Ga4Sb3Bi (Cc)

This crystal was derived from Ga4Sb3Bi (Pm; itself made from GaSb by substitution) by rearranging the Sb and Bi atoms into a pattern of space group Cc.

The geometry is from PBEsol (GPAW, 550 eV cutoff) under symmetry constraints. Values from the machine-learned potential PET-OMat-S+D3(BJ) follow a separate relaxation.

Computing times, on virtual CPUs of a shared server
Method | k-points | One run
PBEsol (GPAW) | 4×4×4 | 4.8 min on 8 CPUs
r2SCAN+D4 (VASP) | 4×4×4 | not given
PBE0 (VASP) | 2×2×2 | not given
PET-OMat-S+D3(BJ) | n/a | under 1 s on 1 CPU
One run is the wall time to compute the 16-atom cell from scratch, at fixed geometry with those k-points, plus any analysis of its bands, orbitals and charges, which differs between methods.

Monoclinic, Cc (No. 9), with a = 8.691 Å, b = 15.057 Å, c = 8.370 Å, β = 121.2°
Ga 4a (0.377, 0.2109, 0.009), 4a (0.372, 0.7088, 0.002), 4a (0.127, 0.4570, 0.004), 4a (0.116, 0.0434, 0.495)
Sb 4a (0.063, 0.7090, 0.381), 4a (0.058, 0.2092, 0.374), 4a (0.310, 0.4578, 0.376)
Bi 4a (0.310, 0.0427, 0.875)

Property | Method and value
Formation energy (eV/atom) | PBEsol gives −0.077, PET-OMat-S+D3(BJ) gives −0.031
Volume per atom (Å³) | PBEsol gives 29.27, PET-OMat-S+D3(BJ) gives 29.64
Bulk modulus (GPa) | PET-OMat-S+D3(BJ) gives 47

It has no band gap in PBEsol. Local-orbital vdW-DF2 in the program SIESTA disagrees on the volume per atom, giving 34.82 Å³.

At 0 K, PET-OMat-S+D3(BJ) finds no imaginary vibration at the zone centre.